Relaxed structures: Rb2In2As2O

In Rb2In2As2O, every In atom was replaced by Al or Ga. Each began in the structure of Rb2In2As2O, and the atoms and the lattice relaxed within its symmetry.

Rb2In2As2O (C2/m), relaxed in PBEsol+D3(BJ) (GPAW):
{"group": "C2/m", "cell": {"a": 12.822, "b": 4.224, "c": 7.721, "beta": 121.58}, "sites": [["As", "4i", 0.1871, 0, 0.7255], ["In", "4i", 0.1804, 0, 0.0727], ["O", "2a", 0, 0, 0], ["Rb", "4i", 0.0525, 0.5, 0.3059]]}

Rb2In2As2O (C2/m), relaxed in LAK (VASP):
{"group": "C2/m", "cell": {"a": 13.231, "b": 4.361, "c": 8.099, "beta": 120.97}, "sites": [["As", "4i", 0.1946, 0, 0.7406], ["In", "4i", 0.1766, 0, 0.0679], ["O", "2a", 0, 0, 0], ["Rb", "4i", 0.0546, 0.5, 0.3115]]}

Rb2In2As2O (C2/m), relaxed in LDA (SIESTA):
{"group": "C2/m", "cell": {"a": 12.963, "b": 4.227, "c": 7.765, "beta": 121.9}, "sites": [["As", "4i", 0.1869, 0, 0.7265], ["In", "4i", 0.1802, 0, 0.0718], ["O", "2a", 0, 0, 0], ["Rb", "4i", 0.052, 0.5, 0.2994]]}

Rb2Al2As2O (C2/m), relaxed in PBEsol (VASP):
{"group": "C2/m", "cell": {"a": 11.718, "b": 4.028, "c": 8.132, "beta": 120.09}, "sites": [["Al", "4i", 0.1657, 0, 0.051], ["As", "4i", 0.203, 0, 0.7702], ["O", "2a", 0, 0, 0], ["Rb", "4i", 0.0625, 0.5, 0.3368]]}

Rb2Al2As2O (C2/m), relaxed in r2SCAN (VASP):
{"group": "C2/m", "cell": {"a": 11.723, "b": 4.044, "c": 8.228, "beta": 119.76}, "sites": [["Al", "4i", 0.1647, 0, 0.0502], ["As", "4i", 0.2059, 0, 0.7765], ["O", "2a", 0, 0, 0], ["Rb", "4i", 0.063, 0.5, 0.3402]]}

Rb2Al2As2O (C2/m), relaxed in PBEsol+D3(BJ) (GPAW):
{"group": "C2/m", "cell": {"a": 11.648, "b": 3.972, "c": 7.901, "beta": 120.6}, "sites": [["Al", "4i", 0.1675, 0, 0.0529], ["As", "4i", 0.1995, 0, 0.7613], ["O", "2a", 0, 0, 0], ["Rb", "4i", 0.0632, 0.5, 0.3372]]}

Rb2Al2As2O (C2/m), relaxed in LAK (VASP):
{"group": "C2/m", "cell": {"a": 11.789, "b": 4.07, "c": 8.239, "beta": 119.5}, "sites": [["Al", "4i", 0.164, 0, 0.0498], ["As", "4i", 0.2068, 0, 0.7768], ["O", "2a", 0, 0, 0], ["Rb", "4i", 0.0624, 0.5, 0.3403]]}

Rb2Al2As2O (C2/m), relaxed in LDA (SIESTA):
{"group": "C2/m", "cell": {"a": 11.684, "b": 3.995, "c": 7.881, "beta": 120.51}, "sites": [["Al", "4i", 0.1668, 0, 0.0537], ["As", "4i", 0.2015, 0, 0.7638], ["O", "2a", 0, 0, 0], ["Rb", "4i", 0.0602, 0.5, 0.3323]]}

Rb2Ga2As2O (C2/m), relaxed in HSE06 (VASP):
{"group": "C2/m", "cell": {"a": 12.178, "b": 4.059, "c": 8.121, "beta": 120.25}, "sites": [["As", "4i", 0.2042, 0, 0.7706], ["Ga", "4i", 0.1692, 0, 0.0559], ["O", "2a", 0, 0, 0], ["Rb", "4i", 0.057, 0.5, 0.3195]]}

Rb2Ga2As2O (C2/m), relaxed in PBEsol+D3(BJ) (GPAW):
{"group": "C2/m", "cell": {"a": 12.148, "b": 3.994, "c": 7.707, "beta": 121.19}, "sites": [["As", "4i", 0.1963, 0, 0.75], ["Ga", "4i", 0.1745, 0, 0.0609], ["O", "2a", 0, 0, 0], ["Rb", "4i", 0.0554, 0.5, 0.313]]}

Rb2Ga2As2O (C2/m), relaxed in LAK (VASP):
{"group": "C2/m", "cell": {"a": 12.33, "b": 4.119, "c": 8.061, "beta": 120.28}, "sites": [["As", "4i", 0.2042, 0, 0.7675], ["Ga", "4i", 0.1696, 0, 0.0578], ["O", "2a", 0, 0, 0], ["Rb", "4i", 0.0558, 0.5, 0.319]]}

Rb2Ga2As2O (C2/m), relaxed in LDA (SIESTA):
{"group": "C2/m", "cell": {"a": 12.123, "b": 4.008, "c": 7.718, "beta": 121.18}, "sites": [["As", "4i", 0.1981, 0, 0.754], ["Ga", "4i", 0.1725, 0, 0.0607], ["O", "2a", 0, 0, 0], ["Rb", "4i", 0.0534, 0.5, 0.3086]]}

Rb2Ga2As2O (C2/m), held on the lattice of Rb2In2As2O, relaxed in HSE06 (VASP):
{"group": "C2/m", "cell": {"a": 13.056, "b": 4.303, "c": 8.172, "beta": 120.93}, "sites": [["As", "4i", 0.2169, 0, 0.7857], ["Ga", "4i", 0.1637, 0, 0.0528], ["O", "2a", 0, 0, 0], ["Rb", "4i", 0.0545, 0.5, 0.3094]]}

Rb2Ga2As2O (C2/m), held on the lattice of Rb2In2As2O, relaxed in PBEsol (VASP):
{"group": "C2/m", "cell": {"a": 13.011, "b": 4.276, "c": 7.995, "beta": 121.43}, "sites": [["As", "4i", 0.2142, 0, 0.7781], ["Ga", "4i", 0.1651, 0, 0.055], ["O", "2a", 0, 0, 0], ["Rb", "4i", 0.0543, 0.5, 0.3073]]}

Rb2Ga2As2O (C2/m), held on the lattice of Rb2In2As2O, relaxed in r2SCAN (VASP):
{"group": "C2/m", "cell": {"a": 13.076, "b": 4.305, "c": 8.069, "beta": 121.06}, "sites": [["As", "4i", 0.2163, 0, 0.7823], ["Ga", "4i", 0.1645, 0, 0.0543], ["O", "2a", 0, 0, 0], ["Rb", "4i", 0.0531, 0.5, 0.3082]]}

Rb2Ga2As2O (C2/m), held on the lattice of Rb2In2As2O, relaxed in PBEsol+D3(BJ) (GPAW):
{"group": "C2/m", "cell": {"a": 12.824, "b": 4.224, "c": 7.724, "beta": 121.59}, "sites": [["As", "4i", 0.2084, 0, 0.7639], ["Ga", "4i", 0.169, 0, 0.0584], ["O", "2a", 0, 0, 0], ["Rb", "4i", 0.0533, 0.5, 0.3087]]}

Rb2Ga2As2O (C2/m), held on the lattice of Rb2In2As2O, relaxed in LAK (VASP):
{"group": "C2/m", "cell": {"a": 13.228, "b": 4.361, "c": 8.097, "beta": 120.97}, "sites": [["As", "4i", 0.2161, 0, 0.7807], ["Ga", "4i", 0.1639, 0, 0.0555], ["O", "2a", 0, 0, 0], ["Rb", "4i", 0.0545, 0.5, 0.3108]]}

Rb2Ga2As2O (C2/m), held on the lattice of Rb2In2As2O, relaxed in LDA (SIESTA):
{"group": "C2/m", "cell": {"a": 12.963, "b": 4.227, "c": 7.765, "beta": 121.91}, "sites": [["As", "4i", 0.2104, 0, 0.7679], ["Ga", "4i", 0.1668, 0, 0.0572], ["O", "2a", 0, 0, 0], ["Rb", "4i", 0.0528, 0.5, 0.3023]]}
